Relaxed structures: Ba3LaS4

One point defect at a time was put into Ba3LaS4: Ba vacancy (site 2 of 3); Ba vacancy (site 3 of 3). The perfect cell has 32 atoms. Its lattice was held, and the atoms relaxed.

A neutral Ba vacancy (site 2 of 3) in Ba3LaS4 (P2/c), 32-atom cell, relaxed in r2SCAN:
31
Lattice="5.1438 0 7.2029 0 8.8694 0 -10.2575 0 7.1976" pbc="T T T"
Ba -0.639 1.076 1.8
S -3.328 5.705 3.501
S -3.377 1.023 3.605
S 0.91 7.906 3.615
S 0.725 3.086 3.776
Ba -1.917 3.388 5.311
Ba -1.871 7.742 5.309
La -5.768 1.098 5.399
La 1.933 1.079 5.401
Ba -5.768 5.545 5.399
Ba 1.933 5.511 5.401
S 3.141 3.086 7.027
S -4.523 3.2 7.1
S -8.159 1.023 7.193
S -0.501 1.016 7.19
S -4.635 7.864 7.204
S 2.955 7.906 7.188
S -8.208 5.705 7.297
S -0.601 5.666 7.279
Ba -3.196 1.105 9
Ba -7.106 3.363 9.023
Ba 0.714 3.363 8.977
Ba -3.196 5.547 9
La -7.074 7.747 9.003
La 0.681 7.747 8.998
S -5.791 5.666 10.721
S -5.891 1.016 10.811
S -1.757 7.864 10.797
S -1.87 3.2 10.901
Ba -4.475 3.388 12.69
Ba -4.521 7.742 12.692

A neutral Ba vacancy (site 2 of 3) in Ba3LaS4 (P2/c), 32-atom cell, relaxed in PBEsol:
31
Lattice="5.0682 0 7.0971 0 8.738 0 -10.1065 0 7.0915" pbc="T T T"
Ba -0.63 1.058 1.774
S -3.276 5.62 3.45
S -3.328 1.01 3.552
S 0.894 7.781 3.559
S 0.711 3.043 3.716
Ba -1.889 3.337 5.237
Ba -1.845 7.63 5.233
La -5.683 1.081 5.319
La 1.904 1.06 5.322
Ba 1.904 5.428 5.322
Ba -5.683 5.46 5.319
S 3.098 3.043 6.928
S -4.459 3.151 6.997
S -8.039 1.01 7.087
S -0.494 1.004 7.085
S -4.564 7.745 7.096
S 2.915 7.781 7.085
S -8.09 5.62 7.189
S -0.591 5.584 7.172
Ba 0.703 3.315 8.845
Ba -3.149 1.088 8.868
Ba -7.001 3.315 8.89
Ba -3.149 5.463 8.868
La -6.964 7.637 8.871
La 0.666 7.637 8.865
S -5.707 5.584 10.564
S -1.733 7.745 10.64
S -5.803 1.004 10.651
S -1.839 3.151 10.738
Ba -4.408 3.337 12.499
Ba -4.453 7.63 12.503

A neutral Ba vacancy (site 3 of 3) in Ba3LaS4 (P2/c), 32-atom cell, relaxed in r2SCAN:
31
Lattice="5.1438 0 7.2029 0 8.8694 0 -10.2575 0 7.1976" pbc="T T T"
Ba -0.541 1.123 1.775
Ba -0.557 5.483 1.824
S -3.247 5.672 3.498
S -3.372 1.005 3.6
S 0.814 7.847 3.593
S 0.639 3.163 3.772
La 1.954 1.126 5.346
Ba 1.976 5.501 5.336
Ba -1.918 3.327 5.4
Ba -1.918 7.774 5.4
La -5.789 1.126 5.454
Ba -5.811 5.501 5.465
S -4.474 3.163 7.028
S -8.138 0.993 7.141
S 3.187 3.2 7.112
S -0.463 1.005 7.201
S -4.649 7.847 7.207
S 3.036 7.849 7.236
S -0.589 5.672 7.302
S -8.317 5.763 7.284
Ba -3.294 1.123 9.025
Ba 0.654 3.326 9.002
Ba -3.278 5.483 8.976
La -7.046 7.781 8.999
La 0.654 7.77 9.002
S -5.776 5.763 10.714
S -1.728 7.849 10.767
S -5.955 0.993 10.857
S -1.878 3.2 10.891
Ba -4.475 3.36 12.6
Ba -4.475 7.79 12.6

A neutral Ba vacancy (site 3 of 3) in Ba3LaS4 (P2/c), 32-atom cell, relaxed in PBEsol:
31
Lattice="5.0682 0 7.0971 0 8.738 0 -10.1065 0 7.0915" pbc="T T T"
Ba -0.538 1.104 1.751
Ba -0.553 5.402 1.798
S -3.202 5.588 3.449
S -3.32 0.993 3.546
S 0.8 7.729 3.543
S 0.634 3.115 3.711
La 1.922 1.105 5.275
Ba -1.889 3.281 5.321
Ba 1.946 5.418 5.259
Ba -1.889 7.659 5.321
La -5.701 1.105 5.367
Ba -5.725 5.418 5.383
S -4.413 3.115 6.93
S -8.018 0.986 7.04
S 3.138 3.151 7.01
S -0.459 0.993 7.095
S -4.579 7.729 7.099
S 2.994 7.729 7.128
S -0.577 5.588 7.192
S -8.193 5.675 7.179
Ba -3.226 5.402 8.844
Ba -3.241 1.104 8.891
Ba 0.645 3.279 8.869
La -6.943 7.672 8.867
La 0.645 7.655 8.869
S -5.693 5.675 10.554
S -1.704 7.729 10.61
S -5.867 0.986 10.693
S -1.848 3.151 10.729
Ba -4.408 3.311 12.415
Ba -4.408 7.677 12.415
